Relaxed structures: Pb8S3Se4Te

In Pb8S3Se4Te, every Pb atom was replaced by Mg, Ge, Cd or Sn. Each began in the structure of Pb8S3Se4Te, and the atoms and the lattice relaxed within its symmetry.

Pb8S3Se4Te (P4/mmm), relaxed in PBEsol (VASP):
{"group": "P4/mmm", "cell": {"a": 4.297, "c": 24.321}, "sites": [["Pb", "1c", 0.5, 0.5, 0], ["Pb", "1d", 0.5, 0.5, 0.5], ["Pb", "2g", 0, 0, 0.1226], ["Pb", "2g", 0, 0, 0.3659], ["Pb", "2h", 0.5, 0.5, 0.2478], ["S", "1a", 0, 0, 0], ["S", "2g", 0, 0, 0.2459], ["Se", "2h", 0.5, 0.5, 0.1238], ["Se", "2h", 0.5, 0.5, 0.3726], ["Te", "1b", 0, 0, 0.5]]}

Pb8S3Se4Te (P4/mmm), relaxed in SCAN+rVV10 (VASP):
{"group": "P4/mmm", "cell": {"a": 4.321, "c": 24.456}, "sites": [["Pb", "1c", 0.5, 0.5, 0], ["Pb", "1d", 0.5, 0.5, 0.5], ["Pb", "2g", 0, 0, 0.123], ["Pb", "2g", 0, 0, 0.3669], ["Pb", "2h", 0.5, 0.5, 0.2481], ["S", "1a", 0, 0, 0], ["S", "2g", 0, 0, 0.2463], ["Se", "2h", 0.5, 0.5, 0.1236], ["Se", "2h", 0.5, 0.5, 0.3722], ["Te", "1b", 0, 0, 0.5]]}

Pb8S3Se4Te (P4/mmm), relaxed in SCAN (VASP):
{"group": "P4/mmm", "cell": {"a": 4.332, "c": 24.506}, "sites": [["Pb", "1c", 0.5, 0.5, 0], ["Pb", "1d", 0.5, 0.5, 0.5], ["Pb", "2g", 0, 0, 0.1228], ["Pb", "2g", 0, 0, 0.3665], ["Pb", "2h", 0.5, 0.5, 0.2479], ["S", "1a", 0, 0, 0], ["S", "2g", 0, 0, 0.246], ["Se", "2h", 0.5, 0.5, 0.1235], ["Se", "2h", 0.5, 0.5, 0.3719], ["Te", "1b", 0, 0, 0.5]]}

Pb8S3Se4Te (P4/mmm), relaxed in LDA (SIESTA):
{"group": "P4/mmm", "cell": {"a": 4.279, "c": 24.216}, "sites": [["Pb", "1c", 0.5, 0.5, 0], ["Pb", "1d", 0.5, 0.5, 0.5], ["Pb", "2g", 0, 0, 0.1228], ["Pb", "2g", 0, 0, 0.3664], ["Pb", "2h", 0.5, 0.5, 0.248], ["S", "1a", 0, 0, 0], ["S", "2g", 0, 0, 0.2459], ["Se", "2h", 0.5, 0.5, 0.124], ["Se", "2h", 0.5, 0.5, 0.3731], ["Te", "1b", 0, 0, 0.5]]}

Mg8S3Se4Te (P4/mmm), relaxed in PBEsol (VASP):
{"group": "P4/mmm", "cell": {"a": 3.846, "c": 21.565}, "sites": [["Mg", "1c", 0.5, 0.5, 0], ["Mg", "1d", 0.5, 0.5, 0.5], ["Mg", "2g", 0, 0, 0.1211], ["Mg", "2g", 0, 0, 0.3605], ["Mg", "2h", 0.5, 0.5, 0.245], ["S", "1a", 0, 0, 0], ["S", "2g", 0, 0, 0.2424], ["Se", "2h", 0.5, 0.5, 0.1221], ["Se", "2h", 0.5, 0.5, 0.3679], ["Te", "1b", 0, 0, 0.5]]}

Mg8S3Se4Te (P4/mmm), relaxed in LDA (SIESTA):
{"group": "P4/mmm", "cell": {"a": 3.832, "c": 21.509}, "sites": [["Mg", "1c", 0.5, 0.5, 0], ["Mg", "1d", 0.5, 0.5, 0.5], ["Mg", "2g", 0, 0, 0.1212], ["Mg", "2g", 0, 0, 0.3612], ["Mg", "2h", 0.5, 0.5, 0.2454], ["S", "1a", 0, 0, 0], ["S", "2g", 0, 0, 0.2426], ["Se", "2h", 0.5, 0.5, 0.1223], ["Se", "2h", 0.5, 0.5, 0.3684], ["Te", "1b", 0, 0, 0.5]]}

Ge8S3Se4Te (P4/mmm), unstable to distortion according to a learned potential, relaxed in PBEsol (VASP):
{"group": "P4/mmm", "cell": {"a": 3.916, "c": 22.097}, "sites": [["Ge", "1c", 0.5, 0.5, 0], ["Ge", "1d", 0.5, 0.5, 0.5], ["Ge", "2g", 0, 0, 0.1224], ["Ge", "2g", 0, 0, 0.3654], ["Ge", "2h", 0.5, 0.5, 0.2479], ["S", "1a", 0, 0, 0], ["S", "2g", 0, 0, 0.2465], ["Se", "2h", 0.5, 0.5, 0.1233], ["Se", "2h", 0.5, 0.5, 0.3716], ["Te", "1b", 0, 0, 0.5]]}

Ge8S3Se4Te (P4/mmm), unstable to distortion according to a learned potential, relaxed in LDA (SIESTA):
{"group": "P4/mmm", "cell": {"a": 3.92, "c": 22.145}, "sites": [["Ge", "1c", 0.5, 0.5, 0], ["Ge", "1d", 0.5, 0.5, 0.5], ["Ge", "2g", 0, 0, 0.1226], ["Ge", "2g", 0, 0, 0.3657], ["Ge", "2h", 0.5, 0.5, 0.2477], ["S", "1a", 0, 0, 0], ["S", "2g", 0, 0, 0.2462], ["Se", "2h", 0.5, 0.5, 0.1236], ["Se", "2h", 0.5, 0.5, 0.3723], ["Te", "1b", 0, 0, 0.5]]}

Cd8S3Se4Te (P4/mmm), unstable to distortion according to a learned potential, relaxed in PBEsol (VASP):
{"group": "P4/mmm", "cell": {"a": 3.972, "c": 22.434}, "sites": [["Cd", "1c", 0.5, 0.5, 0], ["Cd", "1d", 0.5, 0.5, 0.5], ["Cd", "2g", 0, 0, 0.121], ["Cd", "2g", 0, 0, 0.361], ["Cd", "2h", 0.5, 0.5, 0.2451], ["S", "1a", 0, 0, 0], ["S", "2g", 0, 0, 0.2431], ["Se", "2h", 0.5, 0.5, 0.1223], ["Se", "2h", 0.5, 0.5, 0.368], ["Te", "1b", 0, 0, 0.5]]}

Cd8S3Se4Te (P4/mmm), unstable to distortion according to a learned potential, relaxed in LDA (SIESTA):
{"group": "P4/mmm", "cell": {"a": 3.918, "c": 22.092}, "sites": [["Cd", "1c", 0.5, 0.5, 0], ["Cd", "1d", 0.5, 0.5, 0.5], ["Cd", "2g", 0, 0, 0.1213], ["Cd", "2g", 0, 0, 0.3622], ["Cd", "2h", 0.5, 0.5, 0.2465], ["S", "1a", 0, 0, 0], ["S", "2g", 0, 0, 0.2436], ["Se", "2h", 0.5, 0.5, 0.123], ["Se", "2h", 0.5, 0.5, 0.3699], ["Te", "1b", 0, 0, 0.5]]}

Sn8S3Se4Te (P4/mmm), unstable to distortion according to a learned potential, relaxed in PBEsol (VASP):
{"group": "P4/mmm", "cell": {"a": 4.185, "c": 23.693}, "sites": [["S", "1a", 0, 0, 0], ["S", "2g", 0, 0, 0.2463], ["Se", "2h", 0.5, 0.5, 0.1238], ["Se", "2h", 0.5, 0.5, 0.3725], ["Sn", "1c", 0.5, 0.5, 0], ["Sn", "1d", 0.5, 0.5, 0.5], ["Sn", "2g", 0, 0, 0.1225], ["Sn", "2g", 0, 0, 0.3656], ["Sn", "2h", 0.5, 0.5, 0.2478], ["Te", "1b", 0, 0, 0.5]]}

Sn8S3Se4Te (P4/mmm), unstable to distortion according to a learned potential, relaxed in SCAN+rVV10 (VASP):
{"group": "P4/mmm", "cell": {"a": 4.211, "c": 23.872}, "sites": [["S", "1a", 0, 0, 0], ["S", "2g", 0, 0, 0.247], ["Se", "2h", 0.5, 0.5, 0.1233], ["Se", "2h", 0.5, 0.5, 0.3712], ["Sn", "1c", 0.5, 0.5, 0], ["Sn", "1d", 0.5, 0.5, 0.5], ["Sn", "2g", 0, 0, 0.1225], ["Sn", "2g", 0, 0, 0.3651], ["Sn", "2h", 0.5, 0.5, 0.2471], ["Te", "1b", 0, 0, 0.5]]}

Sn8S3Se4Te (P4/mmm), unstable to distortion according to a learned potential, relaxed in SCAN (VASP):
{"group": "P4/mmm", "cell": {"a": 4.223, "c": 23.946}, "sites": [["S", "1a", 0, 0, 0], ["S", "2g", 0, 0, 0.2475], ["Se", "2h", 0.5, 0.5, 0.1232], ["Se", "2h", 0.5, 0.5, 0.3711], ["Sn", "1c", 0.5, 0.5, 0], ["Sn", "1d", 0.5, 0.5, 0.5], ["Sn", "2g", 0, 0, 0.1216], ["Sn", "2g", 0, 0, 0.3649], ["Sn", "2h", 0.5, 0.5, 0.2479], ["Te", "1b", 0, 0, 0.5]]}

Sn8S3Se4Te (P4/mmm), unstable to distortion according to a learned potential, relaxed in LDA (SIESTA):
{"group": "P4/mmm", "cell": {"a": 4.179, "c": 23.659}, "sites": [["S", "1a", 0, 0, 0], ["S", "2g", 0, 0, 0.246], ["Se", "2h", 0.5, 0.5, 0.1239], ["Se", "2h", 0.5, 0.5, 0.3731], ["Sn", "1c", 0.5, 0.5, 0], ["Sn", "1d", 0.5, 0.5, 0.5], ["Sn", "2g", 0, 0, 0.1226], ["Sn", "2g", 0, 0, 0.3659], ["Sn", "2h", 0.5, 0.5, 0.2478], ["Te", "1b", 0, 0, 0.5]]}

Sn8S3Se4Te (P4/mmm), held on the lattice of Pb8S3Se4Te, relaxed in r2SCAN (VASP):
{"group": "P4/mmm", "cell": {"a": 4.356, "c": 24.612}, "sites": [["S", "1a", 0, 0, 0], ["S", "2g", 0, 0, 0.2501], ["Se", "2h", 0.5, 0.5, 0.1208], ["Se", "2h", 0.5, 0.5, 0.3676], ["Sn", "1c", 0.5, 0.5, 0], ["Sn", "1d", 0.5, 0.5, 0.5], ["Sn", "2g", 0, 0, 0.1175], ["Sn", "2g", 0, 0, 0.3616], ["Sn", "2h", 0.5, 0.5, 0.2496], ["Te", "1b", 0, 0, 0.5]]}

Sn8S3Se4Te (P4/mmm), held on the lattice of Pb8S3Se4Te, relaxed in PBEsol (VASP):
{"group": "P4/mmm", "cell": {"a": 4.297, "c": 24.322}, "sites": [["S", "1a", 0, 0, 0], ["S", "2g", 0, 0, 0.2473], ["Se", "2h", 0.5, 0.5, 0.1229], ["Se", "2h", 0.5, 0.5, 0.3704], ["Sn", "1c", 0.5, 0.5, 0], ["Sn", "1d", 0.5, 0.5, 0.5], ["Sn", "2g", 0, 0, 0.121], ["Sn", "2g", 0, 0, 0.3636], ["Sn", "2h", 0.5, 0.5, 0.2479], ["Te", "1b", 0, 0, 0.5]]}

Sn8S3Se4Te (P4/mmm), held on the lattice of Pb8S3Se4Te, relaxed in LDA (SIESTA):
{"group": "P4/mmm", "cell": {"a": 4.28, "c": 24.212}, "sites": [["S", "1a", 0, 0, 0], ["S", "2g", 0, 0, 0.2465], ["Se", "2h", 0.5, 0.5, 0.1235], ["Se", "2h", 0.5, 0.5, 0.3716], ["Sn", "1c", 0.5, 0.5, 0], ["Sn", "1d", 0.5, 0.5, 0.5], ["Sn", "2g", 0, 0, 0.122], ["Sn", "2g", 0, 0, 0.3649], ["Sn", "2h", 0.5, 0.5, 0.2476], ["Te", "1b", 0, 0, 0.5]]}
